Relaxed structures: CB4Cl6O

In CB4Cl6O, every B atom was replaced by Al, Ga, In or Tl. Each began in the structure of CB4Cl6O, and the atoms and the lattice relaxed within its symmetry.

CB4Cl6O (R3m), relaxed in r2SCAN+rVV10 (VASP):
{"group": "R3m", "cell": {"a": 10.777, "c": 7.395}, "sites": [["B", "3a", 0, 0, 0.0004], ["B", "9b", 0.0872, 0.1744, 0.9313], ["C", "3a", 0, 0, 0.203], ["Cl", "9b", 0.0172, 0.5086, 0.7536], ["Cl", "9b", 0.1095, 0.2191, 0.7019], ["O", "3a", 0, 0, 0.3569]]}

CAl4Cl6O (R3m), unstable to distortion according to a learned potential, relaxed in rev-vdW-DF2 (VASP):
{"group": "R3m", "cell": {"a": 12.393, "c": 6.991}, "sites": [["Al", "3a", 0, 0, 0.9299], ["Al", "9b", 0.0968, 0.5484, 0.5884], ["C", "3a", 0, 0, 0.2194], ["Cl", "9b", 0.1689, 0.3378, 0.6519], ["Cl", "9b", 0.181, 0.3621, 0.1556], ["O", "3a", 0, 0, 0.3837]]}

CGa4Cl6O (R3m), unstable to distortion according to a learned potential, relaxed in rev-vdW-DF2 (VASP):
{"group": "R3m", "cell": {"a": 12.24, "c": 7.032}, "sites": [["C", "3a", 0, 0, 0.2393], ["Cl", "9b", 0.169, 0.338, 0.6452], ["Cl", "9b", 0.1808, 0.3615, 0.1523], ["Ga", "3a", 0, 0, 0.9348], ["Ga", "9b", 0.1038, 0.5519, 0.5842], ["O", "3a", 0, 0, 0.4013]]}

CIn4Cl6O (R3m), unstable to distortion according to a learned potential, relaxed in rev-vdW-DF2 (VASP):
{"group": "R3m", "cell": {"a": 13.188, "c": 7.256}, "sites": [["C", "3a", 0, 0, 0.2592], ["Cl", "9b", 0.1796, 0.3592, 0.636], ["Cl", "9b", 0.1918, 0.3836, 0.1568], ["In", "3a", 0, 0, 0.9111], ["In", "9b", 0.0923, 0.5462, 0.5853], ["O", "3a", 0, 0, 0.416]]}

CTl4Cl6O (R3m), unstable to distortion according to a learned potential, relaxed in rev-vdW-DF2 (VASP):
{"group": "R3m", "cell": {"a": 11.17, "c": 9.457}, "sites": [["C", "3a", 0, 0, 0.2532], ["Cl", "9b", 0.2101, 0.1051, 0.9367], ["Cl", "9b", 0.2155, 0.4311, 0.2539], ["O", "3a", 0, 0, 0.3743], ["Tl", "3a", 0, 0, 0.7293], ["Tl", "9b", 0.1761, 0.3523, 0.9308]]}
